Relaxed structures: WIr

A uniaxial stress strained WIr along [001]. Positive strain is tensile. The atoms and the rest of the lattice relaxed, so that the only stress is the imposed one.

WIr (Pmma), relaxed in r2SCAN+D3(BJ):
{"group": "Pmma", "cell": {"a": 4.439, "b": 2.76, "c": 4.807}, "sites": [["Ir", "2f", 0.25, 0.5, 0.3232], ["W", "2e", 0.25, 0, 0.8273]]}

WIr (Pmma), -1.2% uniaxial strain along [001], relaxed in r2SCAN:
{"group": "Pmma", "cell": {"a": 4.468, "b": 2.775, "c": 4.769}, "sites": [["Ir", "2f", 0.25, 0.5, 0.3233], ["W", "2e", 0.25, 0, 0.8265]]}

WIr (Pmma), -1.2% uniaxial strain along [001], relaxed in PBEsol:
{"group": "Pmma", "cell": {"a": 4.452, "b": 2.765, "c": 4.75}, "sites": [["Ir", "2f", 0.25, 0.5, 0.3238], ["W", "2e", 0.25, 0, 0.8266]]}

WIr (Pmma), -1.2% uniaxial strain along [001], relaxed in r2SCAN+D3(BJ):
{"group": "Pmma", "cell": {"a": 4.454, "b": 2.766, "c": 4.749}, "sites": [["Ir", "2f", 0.25, 0.5, 0.3231], ["W", "2e", 0.25, 0, 0.8264]]}

WIr (Pmma), -1.2% uniaxial strain along [001], relaxed in HSE06:
{"group": "Pmma", "cell": {"a": 4.456, "b": 2.761, "c": 4.751}, "sites": [["Ir", "2f", 0.25, 0.5, 0.3229], ["W", "2e", 0.25, 0, 0.8266]]}

WIr (Pmma), +1.2% uniaxial strain along [001], relaxed in r2SCAN:
{"group": "Pmma", "cell": {"a": 4.436, "b": 2.763, "c": 4.884}, "sites": [["Ir", "2f", 0.25, 0.5, 0.3234], ["W", "2e", 0.25, 0, 0.8284]]}

WIr (Pmma), +1.2% uniaxial strain along [001], relaxed in PBEsol:
{"group": "Pmma", "cell": {"a": 4.421, "b": 2.753, "c": 4.866}, "sites": [["Ir", "2f", 0.25, 0.5, 0.3242], ["W", "2e", 0.25, 0, 0.8284]]}

WIr (Pmma), +1.2% uniaxial strain along [001], relaxed in r2SCAN+D3(BJ):
{"group": "Pmma", "cell": {"a": 4.424, "b": 2.754, "c": 4.865}, "sites": [["Ir", "2f", 0.25, 0.5, 0.3233], ["W", "2e", 0.25, 0, 0.8283]]}

WIr (Pmma), +1.2% uniaxial strain along [001], relaxed in HSE06:
{"group": "Pmma", "cell": {"a": 4.426, "b": 2.752, "c": 4.866}, "sites": [["Ir", "2f", 0.25, 0.5, 0.3223], ["W", "2e", 0.25, 0, 0.8283]]}

WIr (Pmma), +2.4% uniaxial strain along [001], relaxed in r2SCAN:
{"group": "Pmma", "cell": {"a": 4.42, "b": 2.758, "c": 4.942}, "sites": [["Ir", "2f", 0.25, 0.5, 0.3234], ["W", "2e", 0.25, 0, 0.8295]]}

WIr (Pmma), +2.4% uniaxial strain along [001], relaxed in PBEsol:
{"group": "Pmma", "cell": {"a": 4.406, "b": 2.748, "c": 4.923}, "sites": [["Ir", "2f", 0.25, 0.5, 0.3241], ["W", "2e", 0.25, 0, 0.8293]]}

WIr (Pmma), +2.4% uniaxial strain along [001], relaxed in r2SCAN+D3(BJ):
{"group": "Pmma", "cell": {"a": 4.409, "b": 2.749, "c": 4.923}, "sites": [["Ir", "2f", 0.25, 0.5, 0.3234], ["W", "2e", 0.25, 0, 0.8294]]}

WIr (Pmma), +2.4% uniaxial strain along [001], relaxed in HSE06:
{"group": "Pmma", "cell": {"a": 4.41, "b": 2.749, "c": 4.924}, "sites": [["Ir", "2f", 0.25, 0.5, 0.3218], ["W", "2e", 0.25, 0, 0.8291]]}

WIr (Pmma), +2.4% uniaxial strain along [001], other dimensions held, relaxed in r2SCAN:
{"group": "Pmma", "cell": {"a": 4.452, "b": 2.769, "c": 4.942}, "sites": [["Ir", "2f", 0.25, 0.5, 0.323], ["W", "2e", 0.25, 0, 0.829]]}

WIr (Pmma), +2.4% uniaxial strain along [001], other dimensions held, relaxed in PBEsol:
{"group": "Pmma", "cell": {"a": 4.436, "b": 2.759, "c": 4.923}, "sites": [["Ir", "2f", 0.25, 0.5, 0.3238], ["W", "2e", 0.25, 0, 0.8289]]}

WIr (Pmma), +2.4% uniaxial strain along [001], other dimensions held, relaxed in r2SCAN+D3(BJ):
{"group": "Pmma", "cell": {"a": 4.439, "b": 2.76, "c": 4.923}, "sites": [["Ir", "2f", 0.25, 0.5, 0.3229], ["W", "2e", 0.25, 0, 0.829]]}

WIr (Pmma), +2.4% uniaxial strain along [001], other dimensions held, relaxed in HSE06:
{"group": "Pmma", "cell": {"a": 4.441, "b": 2.756, "c": 4.924}, "sites": [["Ir", "2f", 0.25, 0.5, 0.3216], ["W", "2e", 0.25, 0, 0.8288]]}
